Trigonal VInBiF6 from first principles

This crystal was modelled from VInSbF6 (P3) by replacing Sb by Bi. Relaxed with PBEsol (GPAW) in place of PBEsol (our DFT code), this cell has proportions that differ by 3%, so its geometry is uncertain.

Method
r2SCAN: meta-GGA DFT (our DFT code), gave the structure
N12-SX: hybrid DFT (VASP), at the r2SCAN geometry
PBEsol: plane-wave DFT (our DFT code), relaxed for itself

Computing times, on virtual CPUs of a shared AMD EPYC server
Method | k-points | One run
r2SCAN (our DFT code) | 5×5×5 | 67 s on 1 CPU
PBEsol (our DFT code) | 5×5×5 | 60 s on 1 CPU
mBJ (VASP) | 5×5×5 | not given
TASK (VASP) | 5×5×5 | not given
N12-SX (VASP) | 3×3×3 | not given
PBEsol+DMFT (w2dynamics) | 8×6×6 | not given
One run is the wall time to compute the 9-atom cell from scratch, at fixed geometry with those k-points, plus any analysis of its bands, orbitals and charges, which differs between methods. DMFT's k-points and times are for primitive cells, which can have fewer atoms, and one run covers its bands and all the iterations of its loop.

Spin-orbit coupling is left out of the properties listed below, though the crystal holds Bi. N12-SX is a screened hybrid of the Minnesota family, on a nonseparable gradient form that was fitted to molecules and solids. Bulk VInBiF6 was computed with parallel spins. At its relaxed geometry under PBEsol, the lower of two antiparallel starts ends within 15 meV per magnetic atom, so the true order is left open.

Structure
The crystal is trigonal (P3). Its primitive cell in POSCAR format:
VInBiF6
1.0
-2.9509 -5.1111 0
5.9018 0 0
0 0 4.8502
F V In Bi
6 1 1 1
Direct
0.0663 0.7245 0.2979
0.2755 0.3418 0.2979
0.6582 0.9337 0.2979
0.4488 0.0263 0.7158
0.9737 0.4226 0.7158
0.5774 0.5512 0.7158
0.3333 0.6667 0.5159
0 0 0.9384
0.6667 0.3333 0.4103

Properties
Band gap (eV): r2SCAN gives 1.14, N12-SX gives 2.21, PBEsol gives 0.15
Formation energy (eV/atom): r2SCAN gives −2.491, PBEsol gives −2.171
Spin moment per atom (μB): r2SCAN gives 0.33, N12-SX gives 0.33, PBEsol gives 0.33
Volume per atom (Å³): r2SCAN gives 16.26, PBEsol gives 16.82
Bulk modulus (GPa): PBEsol gives 16

In r2SCAN the valence edge is mainly V d. In GPAW, PBEsol gives a band gap of 0.24 eV (while in our DFT code it gives 0.15 eV) and a volume per atom of 16.36 Å³ (while in our DFT code it gives 16.82 Å³). The hybrid HSE06 in our DFT code has no result, as it relaxes the crystal to another structure. Dynamical mean-field theory (PBEsol+DMFT in w2dynamics; U = 5.8 eV and J = 0.64 eV on V d; a static U of 12 eV on F p) describes the paramagnet at 600 K. Such results depend on U and J, and a gap is typically 0.6 eV off. The paramagnet is an insulator, whose states are 55% V d just below the gap and 3% just above. It has a gap of about 3.0 eV and unscreened d moments of up to 3.0 μB.

Stability
At 0 K, r2SCAN finds no imaginary vibration at the zone centre. The machine-learned potential MACE-MPA-0 relaxes the crystal into a higher symmetry, or very nearly so.